Relaxed structures: In5GaAs6

In In5GaAs6, one In atom in 10 (site 5 of 5) was replaced by Zn or Pb. All runs used one cell of 24 atoms, in which the atoms and the lattice relaxed.

Zn substituting for In (site 5 of 5) in In5GaAs6 (Pm), 1 in 10, relaxed in PBE (GPAW):
24
Lattice="0 -8.5609 0 7.4083 -4.2804 0.0094 0.0133 4.2804 10.5482" pbc="T T T"
As 3.709 -2.14 0.075
As 3.724 -6.421 0.216
In 7.37 -8.598 2.659
Zn 3.738 -6.421 2.701
In 7.37 -4.244 2.659
In 3.769 -2.14 2.733
As 1.359 -6.421 3.469
As 1.227 -2.14 3.502
As 4.881 -8.453 3.61
As 4.881 -4.389 3.61
Ga 4.942 -8.559 6.103
In 1.249 -6.421 6.112
Ga 4.942 -4.282 6.103
In 1.243 -2.14 6.145
As 6.079 -6.421 6.943
As 6.082 -2.14 6.929
As 2.58 -4.281 7.022
As 2.58 0.001 7.022
In 6.165 -6.421 9.602
In 6.12 -2.14 9.599
In 2.53 -4.238 9.687
In 2.53 -0.042 9.687
As 7.408 -4.273 10.535
As 7.408 -0.008 10.535

Pb substituting for In (site 5 of 5) in In5GaAs6 (Pm), 1 in 10, relaxed in PBE (GPAW):
24
Lattice="0 -8.6947 0 7.537 -4.3473 0.0003 0.0004 4.3473 10.6312" pbc="T T T"
As 3.788 -2.174 0.035
In 7.522 -8.673 2.626
In 7.522 -4.369 2.626
Pb 3.778 -6.521 2.733
In 3.765 -2.174 2.704
As 1.248 -2.174 3.548
As 1.151 -6.521 3.575
As 5.075 -8.77 3.717
As 5.075 -4.272 3.717
In 1.252 -6.521 6.242
In 1.253 -2.174 6.222
Ga 5.029 -8.698 6.253
Ga 5.029 -4.344 6.253
As 6.191 -6.521 6.986
As 2.609 -4.347 7.039
As 6.194 -2.174 6.999
As 2.609 0 7.039
In 6.262 -6.521 9.669
In 2.523 -4.368 9.721
In 6.288 -2.174 9.668
In 2.523 0.02 9.721
As 7.528 -8.69 10.584
As 7.528 -4.352 10.584
As 3.783 -2.174 10.579
